Relaxed structures: Mg2Cu3P

In Mg2Cu3P, one Mg atom in 12 was replaced by Ag, Cd or Au. All runs used one cell of 36 atoms, in which the atoms and the lattice relaxed.

Mg2Cu3P (P63/mmc), relaxed in PBEsol:
{"group": "P6_3/mmc", "cell": {"a": 4.963, "c": 7.698}, "sites": [["Cu", "6h", 0.169, 0.338, 0.25], ["Mg", "4f", "1/3", "2/3", 0.5631], ["P", "2a", 0, 0, 0]]}

Mg2Cu3P (P63/mmc), relaxed in r2SCAN+D3(BJ):
{"group": "P6_3/mmc", "cell": {"a": 4.934, "c": 7.672}, "sites": [["Cu", "6h", 0.1692, 0.3384, 0.25], ["Mg", "4f", "1/3", "2/3", 0.5632], ["P", "2a", 0, 0, 0]]}

Ag substituting for Mg in Mg2Cu3P (P63/mmc), 1 in 12, relaxed in r2SCAN:
{"group": "R3", "cell": {"a": 8.62, "c": 23.164}, "sites": [["Ag", "3a", 0, 0, 0.0244], ["Cu", "9b", 0.0001, 0.4958, 0.0833], ["Cu", "9b", 0.0004, 0.8354, 0.9167], ["Cu", "9b", 0.0009, 0.8366, 0.2495], ["Cu", "9b", 0.0018, 0.4995, 0.4168], ["Cu", "9b", 0.1648, 0.1634, 0.5831], ["Cu", "9b", 0.1663, 0.3351, 0.0834], ["Mg", "3a", 0, 0, 0.1436], ["Mg", "3a", 0, 0, 0.3535], ["Mg", "3a", 0, 0, 0.4789], ["Mg", "3a", 0, 0, 0.6871], ["Mg", "3a", 0, 0, 0.8124], ["Mg", "9b", 0.0003, 0.3336, 0.5212], ["Mg", "9b", 0.0117, 0.3449, 0.6468], ["P", "9b", 0.0006, 0.6575, 0.9996], ["P", "9b", 0.001, 0.6672, 0.8331]]}

Ag substituting for Mg in Mg2Cu3P (P63/mmc), 1 in 12, relaxed in PBEsol:
{"group": "R3", "cell": {"a": 8.59, "c": 23.048}, "sites": [["Ag", "3a", 0, 0, 0.3096], ["Cu", "9b", 0.0014, 0.8364, 0.7501], ["Cu", "9b", 0.0014, 0.4994, 0.5834], ["Cu", "9b", 0.163, 0.3334, 0.5833], ["Cu", "9b", 0.1644, 0.1636, 0.0838], ["Cu", "9b", 0.1651, 0.1647, 0.4165], ["Cu", "9b", 0.1661, 0.3347, 0.25], ["Mg", "3a", 0, 0, 0.19], ["Mg", "3a", 0, 0, 0.5209], ["Mg", "3a", 0, 0, 0.6462], ["Mg", "3a", 0, 0, 0.8544], ["Mg", "3a", 0, 0, 0.9798], ["Mg", "9b", 0.0001, 0.3334, 0.1455], ["Mg", "9b", 0.0002, 0.3222, 0.3532], ["P", "9b", 0.0001, 0.6661, 0.8335], ["P", "9b", 0.0078, 0.6738, 0.667]]}

Ag substituting for Mg in Mg2Cu3P (P63/mmc), 1 in 12, relaxed in r2SCAN+D3(BJ):
{"group": "R3", "cell": {"a": 8.545, "c": 22.98}, "sites": [["Ag", "3a", 0, 0, 0.3092], ["Cu", "9b", 0.0013, 0.8365, 0.7502], ["Cu", "9b", 0.0018, 0.4995, 0.5833], ["Cu", "9b", 0.1627, 0.3334, 0.5834], ["Cu", "9b", 0.1642, 0.1634, 0.0838], ["Cu", "9b", 0.165, 0.1646, 0.4167], ["Cu", "9b", 0.1661, 0.3351, 0.2499], ["Mg", "3a", 0, 0, 0.1896], ["Mg", "3a", 0, 0, 0.5209], ["Mg", "3a", 0, 0, 0.6462], ["Mg", "3a", 0, 0, 0.8544], ["Mg", "3a", 0, 0, 0.9797], ["Mg", "9b", 0, 0.3331, 0.4788], ["Mg", "9b", 0.0002, 0.3225, 0.3533], ["P", "9b", 0.0004, 0.6675, 0.1669], ["P", "9b", 0.0091, 0.6752, 0.667]]}

Cd substituting for Mg in Mg2Cu3P (P63/mmc), 1 in 12, relaxed in r2SCAN:
{"group": "R3", "cell": {"a": 8.647, "c": 23.189}, "sites": [["Cd", "3a", 0, 0, 0.0244], ["Cu", "9b", 0.0001, 0.8363, 0.2496], ["Cu", "9b", 0.0004, 0.4956, 0.0835], ["Cu", "9b", 0.0007, 0.8357, 0.9174], ["Cu", "9b", 0.0022, 0.4992, 0.4167], ["Cu", "9b", 0.1645, 0.1637, 0.5824], ["Cu", "9b", 0.1669, 0.3357, 0.0833], ["Mg", "3a", 0, 0, 0.1462], ["Mg", "3a", 0, 0, 0.3538], ["Mg", "3a", 0, 0, 0.4788], ["Mg", "3a", 0, 0, 0.6872], ["Mg", "3a", 0, 0, 0.8125], ["Mg", "9b", 0.0012, 0.3336, 0.5211], ["Mg", "9b", 0.0051, 0.338, 0.6459], ["P", "9b", 0.0026, 0.6691, 0.833], ["P", "9b", 0.0145, 0.6804, 0.3328]]}

Cd substituting for Mg in Mg2Cu3P (P63/mmc), 1 in 12, relaxed in PBEsol:
{"group": "R3", "cell": {"a": 8.618, "c": 23.083}, "sites": [["Cd", "3a", 0, 0, 0.3093], ["Cu", "9b", 0.0008, 0.8361, 0.7507], ["Cu", "9b", 0.002, 0.5, 0.5835], ["Cu", "9b", 0.1626, 0.3337, 0.5831], ["Cu", "9b", 0.164, 0.1639, 0.0837], ["Cu", "9b", 0.1651, 0.1645, 0.416], ["Cu", "9b", 0.166, 0.3353, 0.2501], ["Mg", "3a", 0, 0, 0.1874], ["Mg", "3a", 0, 0, 0.5207], ["Mg", "3a", 0, 0, 0.6462], ["Mg", "3a", 0, 0, 0.8545], ["Mg", "3a", 0, 0, 0.9796], ["Mg", "9b", 0.0003, 0.3343, 0.1456], ["Mg", "9b", 0.0003, 0.3283, 0.354], ["P", "9b", 0.0003, 0.6649, 0.8336], ["P", "9b", 0.0005, 0.6542, 0.3338]]}

Cd substituting for Mg in Mg2Cu3P (P63/mmc), 1 in 12, relaxed in r2SCAN+D3(BJ):
{"group": "R3", "cell": {"a": 8.571, "c": 23.003}, "sites": [["Cd", "3a", 0, 0, 0.3091], ["Cu", "9b", 0.0007, 0.8363, 0.7508], ["Cu", "9b", 0.0024, 0.5001, 0.5834], ["Cu", "9b", 0.1624, 0.3337, 0.5831], ["Cu", "9b", 0.1638, 0.1637, 0.0837], ["Cu", "9b", 0.165, 0.1644, 0.416], ["Cu", "9b", 0.1658, 0.3355, 0.25], ["Mg", "3a", 0, 0, 0.1872], ["Mg", "3a", 0, 0, 0.5208], ["Mg", "3a", 0, 0, 0.6461], ["Mg", "3a", 0, 0, 0.8545], ["Mg", "3a", 0, 0, 0.9795], ["Mg", "9b", 0.0002, 0.3343, 0.1456], ["Mg", "9b", 0.0004, 0.3289, 0.3542], ["P", "9b", 0.0001, 0.6644, 0.8336], ["P", "9b", 0.0006, 0.6536, 0.3338]]}

Au substituting for Mg in Mg2Cu3P (P63/mmc), 1 in 12, relaxed in r2SCAN:
{"group": "R3", "cell": {"a": 8.631, "c": 23.14}, "sites": [["Au", "3a", 0, 0, 0.0255], ["Cu", "9b", 0.0004, 0.4944, 0.0836], ["Cu", "9b", 0.0009, 0.8354, 0.9175], ["Cu", "9b", 0.0012, 0.8372, 0.2491], ["Cu", "9b", 0.0025, 0.5004, 0.4166], ["Cu", "9b", 0.1652, 0.1629, 0.5825], ["Cu", "9b", 0.1677, 0.3358, 0.0832], ["Mg", "3a", 0, 0, 0.1431], ["Mg", "3a", 0, 0, 0.353], ["Mg", "3a", 0, 0, 0.4788], ["Mg", "3a", 0, 0, 0.6866], ["Mg", "3a", 0, 0, 0.8125], ["Mg", "9b", 0.0007, 0.3336, 0.5213], ["Mg", "9b", 0.0171, 0.3499, 0.6475], ["P", "9b", 0.0003, 0.6642, 0.4997], ["P", "9b", 0.0006, 0.6484, 0.9992]]}

Au substituting for Mg in Mg2Cu3P (P63/mmc), 1 in 12, relaxed in PBEsol:
{"group": "R3", "cell": {"a": 8.6, "c": 23.026}, "sites": [["Au", "3a", 0, 0, 0.0247], ["Cu", "9b", 0.0003, 0.4951, 0.0836], ["Cu", "9b", 0.0009, 0.8354, 0.9176], ["Cu", "9b", 0.0011, 0.8369, 0.2492], ["Cu", "9b", 0.0019, 0.5002, 0.4165], ["Cu", "9b", 0.1654, 0.1632, 0.5827], ["Cu", "9b", 0.1672, 0.3352, 0.0831], ["Mg", "3a", 0, 0, 0.1429], ["Mg", "3a", 0, 0, 0.353], ["Mg", "3a", 0, 0, 0.4788], ["Mg", "3a", 0, 0, 0.6868], ["Mg", "3a", 0, 0, 0.8126], ["Mg", "9b", 0.0004, 0.3335, 0.5213], ["Mg", "9b", 0.0156, 0.3484, 0.6473], ["P", "9b", 0.0006, 0.6518, 0.9994], ["P", "9b", 0.0007, 0.665, 0.4998]]}

Au substituting for Mg in Mg2Cu3P (P63/mmc), 1 in 12, relaxed in r2SCAN+D3(BJ):
{"group": "R3", "cell": {"a": 8.556, "c": 22.956}, "sites": [["Au", "3a", 0, 0, 0.0251], ["Cu", "9b", 0.0003, 0.4948, 0.0836], ["Cu", "9b", 0.0008, 0.8353, 0.9175], ["Cu", "9b", 0.0011, 0.8371, 0.2491], ["Cu", "9b", 0.0025, 0.5002, 0.4165], ["Cu", "9b", 0.1651, 0.163, 0.5826], ["Cu", "9b", 0.1674, 0.3358, 0.0831], ["Mg", "3a", 0, 0, 0.1432], ["Mg", "3a", 0, 0, 0.3531], ["Mg", "3a", 0, 0, 0.4788], ["Mg", "3a", 0, 0, 0.6867], ["Mg", "3a", 0, 0, 0.8125], ["Mg", "9b", 0.0006, 0.3335, 0.5213], ["Mg", "9b", 0.0157, 0.3485, 0.6472], ["P", "9b", 0.0003, 0.6646, 0.4998], ["P", "9b", 0.0006, 0.6499, 0.9993]]}
